Monoclinic HfTiCo2B6 from first principles

HfTiCo2B6 was modelled from TiCoB3 (Cmcm) by making a 2 + 2 superlattice of Ti and Hf (001) planes (on the ordered crystal's own axes).

Method
The geometry is from r2SCAN (500 eV cutoff) under symmetry constraints. Single-point runs followed with the hybrid HSE06. Values from PBEsol follow a separate relaxation.

Computing times, on virtual CPUs of a shared AMD EPYC server
Method | k-points | One run
r2SCAN | 10×5×10 | 2.5 min on 2 CPUs
PBEsol | 10×5×10 | 3.2 min on 1 CPU
r2SCAN+rVV10 | 10×5×10 | 2.1 min on 2 CPUs
HSE06 | 10×5×10 | 4.2 min on 16 CPUs
HISS | 10×5×10 | 4.3 min on 16 CPUs
PBEsol+DMFT (w2dynamics) | 12×6×12 | not given
One run is the wall time to compute the 20-atom cell from scratch, at fixed geometry with those k-points, plus any analysis of its bands, orbitals and charges, which differs between methods. DMFT's k-points and times are for primitive cells, which can have fewer atoms, and one run covers its bands and all the iterations of its loop.

The properties listed below are for a state with no moment on Co. HSE06 tends to make a metal's bands too wide and its moments too large, so a GGA is often nearer to measurement. The density of states is a broadened average over interpolated bands, and can be 20% or more from the value at the Fermi level itself.

Structure
The crystal is monoclinic (C2/m). Its primitive cell in extended XYZ format, in Å:
20
Lattice="-0.5633 3.1679 0 0.0004 0.0001 6.1028 8.9446 -0.0436 0.0006" pbc="T T T"
B 1.96 1.983 0.736
B 1.959 1.982 3.842
B 6.422 1.142 2.316
B 6.423 1.142 5.313
B 0.174 1.665 0.731
B 0.15 1.661 3.84
B 8.207 1.459 2.321
B 8.232 1.464 5.315
B 5.504 0.979 0.761
B 5.524 0.982 3.816
B 2.878 2.146 2.291
B 2.858 2.142 5.339
Hf 7.045 2.887 0.759
Hf 1.337 0.238 2.293
Ti 7.056 2.889 3.819
Ti 1.326 0.236 5.336
Co 3.558 0.633 0.736
Co 3.554 0.632 3.84
Co 4.824 2.492 2.316
Co 4.828 2.492 5.314

Stability
At 0 K, the machine-learned potential PET-OMat-S finds no imaginary vibration in a supercell of 40 atoms.

Properties
Property | r2SCAN | HSE06 | PBEsol
Formation energy (eV/atom) | −0.700 | n/a | −0.777
Volume per atom (Å³) | 8.64 | n/a | 8.53
Density of states within 0.4 eV of E_F (states/eV per atom) | 0.23 | 0.13 | 0.27

It has no band gap in r2SCAN, and the states at the Fermi level are mainly Co d and Ti d. It has none in HSE06 or HISS either. Dynamical mean-field theory (PBEsol+DMFT in w2dynamics; U = 7.3 eV and J = 0.88 eV on Co d; U = 3.7 eV and J = 0.57 eV on Ti d) describes the paramagnet at 600 K. Such results depend on U and J. The paramagnet is a Fermi liquid. It has a mass enhancement of 1.2 and no large unscreened d moment.